Relaxed structures: Sr2P

In Sr2P, a fraction x of the Sr atoms was replaced by Ca. Every composition used one cell of 12 atoms with 8 of these sites, and the atoms and the lattice relaxed.

Sr2P (R-3m), relaxed in r2SCAN+D3(BJ) (our DFT code):
{"group": "R-3m", "cell": {"a": 4.435, "c": 22.102}, "sites": [["P", "3a", 0, 0, 0], ["Sr", "6c", 0, 0, 0.2626]]}

Sr2P (R-3m), relaxed in rVV10 (our DFT code):
{"group": "R-3m", "cell": {"a": 4.454, "c": 21.798}, "sites": [["P", "3a", 0, 0, 0], ["Sr", "6c", 0, 0, 0.2612]]}

Sr2P (R-3m), relaxed in vdW-DF2 (VASP):
{"group": "R-3m", "cell": {"a": 4.526, "c": 22.01}, "sites": [["P", "3a", 0, 0, 0], ["Sr", "6c", 0, 0, 0.2615]]}

Sr2P (R-3m), relaxed in LDA (VASP):
{"group": "R-3m", "cell": {"a": 4.342, "c": 21.596}, "sites": [["P", "3a", 0, 0, 0], ["Sr", "6c", 0, 0, 0.2613]]}

Sr2P (R-3m), relaxed in HSE06+D3(BJ) (our DFT code):
{"group": "R-3m", "cell": {"a": 4.376, "c": 21.565}, "sites": [["P", "3a", 0, 0, 0], ["Sr", "6c", 0, 0, 0.2609]]}

Sr2P (R-3m), relaxed in rev-vdW-DF2 (CP2K):
{"group": "R-3m", "cell": {"a": 4.443, "c": 21.883}, "sites": [["P", "3a", 0, 0, 0], ["Sr", "6c", 0, 0, 0.2612]]}

Sr7CaP4 (R3m), relaxed in rVV10 (our DFT code):
{"group": "R3m", "cell": {"a": 8.846, "c": 21.616}, "sites": [["Ca", "3a", 0, 0, 0.27], ["P", "3a", 0, 0, 0.0008], ["P", "9b", 0.0041, 0.5021, 0.9981], ["Sr", "3a", 0, 0, 0.7368], ["Sr", "9b", 0.0004, 0.5002, 0.7402], ["Sr", "9b", 0.1682, 0.3363, 0.5925]]}

Sr7CaP4 (R3m), relaxed in r2SCAN+rVV10 (our DFT code):
{"group": "R3m", "cell": {"a": 8.82, "c": 22.021}, "sites": [["Ca", "3a", 0, 0, 0.7286], ["P", "3a", 0, 0, 0.9994], ["P", "9b", 0.1686, 0.3372, 0.335], ["Sr", "3a", 0, 0, 0.2648], ["Sr", "9b", 0.0026, 0.5013, 0.739], ["Sr", "9b", 0.1669, 0.3338, 0.5951]]}

Sr7CaP4 (R3m), relaxed in HSE06+D3(BJ) (our DFT code):
{"group": "R3m", "cell": {"a": 8.693, "c": 21.376}, "sites": [["Ca", "3a", 0, 0, 0.2688], ["P", "3a", 0, 0, 0.0006], ["P", "9b", 0.0037, 0.5018, 0.9984], ["Sr", "3a", 0, 0, 0.7371], ["Sr", "9b", 0.0008, 0.5004, 0.7404], ["Sr", "9b", 0.168, 0.336, 0.5924]]}

Sr7CaP4 (R3m), relaxed in rev-vdW-DF2 (CP2K):
{"group": "R3m", "cell": {"a": 8.825, "c": 21.675}, "sites": [["Ca", "3a", 0, 0, 0.7302], ["P", "3a", 0, 0, 0.9991], ["P", "9b", 0.1685, 0.3371, 0.3352], ["Sr", "3a", 0, 0, 0.263], ["Sr", "9b", 0.0031, 0.5015, 0.7409], ["Sr", "9b", 0.1668, 0.3337, 0.5932]]}

SrCaP (P2/m), relaxed in r2SCAN+D3(BJ) (our DFT code):
{"group": "P2/m", "cell": {"a": 7.417, "b": 4.316, "c": 7.443, "beta": 107.22}, "sites": [["Ca", "2m", 0.1913, 0, 0.7263], ["P", "1a", 0, 0, 0], ["P", "1f", 0, 0.5, 0.5], ["Sr", "2n", 0.2337, 0.5, 0.2312]]}

SrCaP (P2/m), relaxed in rVV10 (our DFT code):
{"group": "P2/m", "cell": {"a": 7.336, "b": 4.341, "c": 7.479, "beta": 107.67}, "sites": [["Ca", "2m", 0.1941, 0, 0.7278], ["P", "1a", 0, 0, 0], ["P", "1f", 0, 0.5, 0.5], ["Sr", "2n", 0.2389, 0.5, 0.2329]]}

SrCaP (P2/m), relaxed in vdW-DF2 (VASP):
{"group": "P2/m", "cell": {"a": 7.386, "b": 4.404, "c": 7.595, "beta": 106.89}, "sites": [["Ca", "2m", 0.191, 0, 0.7242], ["P", "1a", 0, 0, 0], ["P", "1f", 0, 0.5, 0.5], ["Sr", "2n", 0.239, 0.5, 0.2294]]}

SrCaP (P2/m), relaxed in LDA (VASP):
{"group": "P2/m", "cell": {"a": 7.259, "b": 4.231, "c": 7.287, "beta": 107.42}, "sites": [["Ca", "2m", 0.1947, 0, 0.7275], ["P", "1a", 0, 0, 0], ["P", "1f", 0, 0.5, 0.5], ["Sr", "2n", 0.2378, 0.5, 0.2331]]}

SrCaP (P2/m), relaxed in r2SCAN+rVV10 (our DFT code):
{"group": "P2/m", "cell": {"a": 7.458, "b": 4.324, "c": 7.459, "beta": 107.11}, "sites": [["Ca", "2m", 0.2742, 0, 0.8099], ["P", "1a", 0, 0, 0], ["P", "1e", 0.5, 0.5, 0], ["Sr", "2n", 0.2307, 0.5, 0.2322]]}

SrCaP (P2/m), relaxed in HSE06+D3(BJ) (our DFT code):
{"group": "P2/m", "cell": {"a": 7.254, "b": 4.269, "c": 7.357, "beta": 107.88}, "sites": [["Ca", "2m", 0.1974, 0, 0.7297], ["P", "1a", 0, 0, 0], ["P", "1f", 0, 0.5, 0.5], ["Sr", "2n", 0.2383, 0.5, 0.2339]]}

SrCaP (P2/m), relaxed in rev-vdW-DF2 (CP2K):
{"group": "P2/m", "cell": {"a": 7.332, "b": 4.334, "c": 7.465, "beta": 107.49}, "sites": [["Ca", "2m", 0.1954, 0, 0.7276], ["P", "1a", 0, 0, 0], ["P", "1f", 0, 0.5, 0.5], ["Sr", "2n", 0.2384, 0.5, 0.2323]]}

SrCa3P2 (R-3m), relaxed in rVV10 (our DFT code):
{"group": "R-3m", "cell": {"a": 8.543, "c": 20.515}, "sites": [["Ca", "18h", 0.0046, 0.5023, 0.2647], ["P", "3a", 0, 0, 0], ["P", "9e", 0, 0.5, 0], ["Sr", "6c", 0, 0, 0.25]]}

SrCa3P2 (R-3m), relaxed in r2SCAN+rVV10 (our DFT code):
{"group": "R-3m", "cell": {"a": 8.514, "c": 20.915}, "sites": [["Ca", "18h", 0.0041, 0.5021, 0.7662], ["P", "3b", 0, 0, 0.5], ["P", "9d", 0, 0.5, 0.5], ["Sr", "6c", 0, 0, 0.2476]]}

SrCa3P2 (R-3m), relaxed in HSE06+D3(BJ) (our DFT code):
{"group": "R-3m", "cell": {"a": 8.407, "c": 20.249}, "sites": [["Ca", "18h", 0.0046, 0.5023, 0.2638], ["P", "3a", 0, 0, 0], ["P", "9e", 0, 0.5, 0], ["Sr", "6c", 0, 0, 0.2505]]}

SrCa3P2 (R-3m), relaxed in rev-vdW-DF2 (CP2K):
{"group": "R-3m", "cell": {"a": 8.531, "c": 20.487}, "sites": [["Ca", "18h", 0.0045, 0.5022, 0.2643], ["P", "3a", 0, 0, 0], ["P", "9e", 0, 0.5, 0], ["Sr", "6c", 0, 0, 0.2502]]}

Ca2P (R-3m), relaxed in rVV10 (our DFT code):
{"group": "R-3m", "cell": {"a": 4.215, "c": 20.014}, "sites": [["Ca", "6c", 0, 0, 0.2607], ["P", "3a", 0, 0, 0]]}

Ca2P (R-3m), relaxed in vdW-DF2 (VASP):
{"group": "R-3m", "cell": {"a": 4.272, "c": 20.24}, "sites": [["Ca", "6c", 0, 0, 0.2613], ["P", "3a", 0, 0, 0]]}

Ca2P (R-3m), relaxed in HSE06+D3(BJ) (our DFT code):
{"group": "R-3m", "cell": {"a": 4.15, "c": 19.762}, "sites": [["Ca", "6c", 0, 0, 0.2601], ["P", "3a", 0, 0, 0]]}

Ca2P (R-3m), relaxed in rev-vdW-DF2 (CP2K):
{"group": "R-3m", "cell": {"a": 4.21, "c": 19.958}, "sites": [["Ca", "6c", 0, 0, 0.2604], ["P", "3a", 0, 0, 0]]}
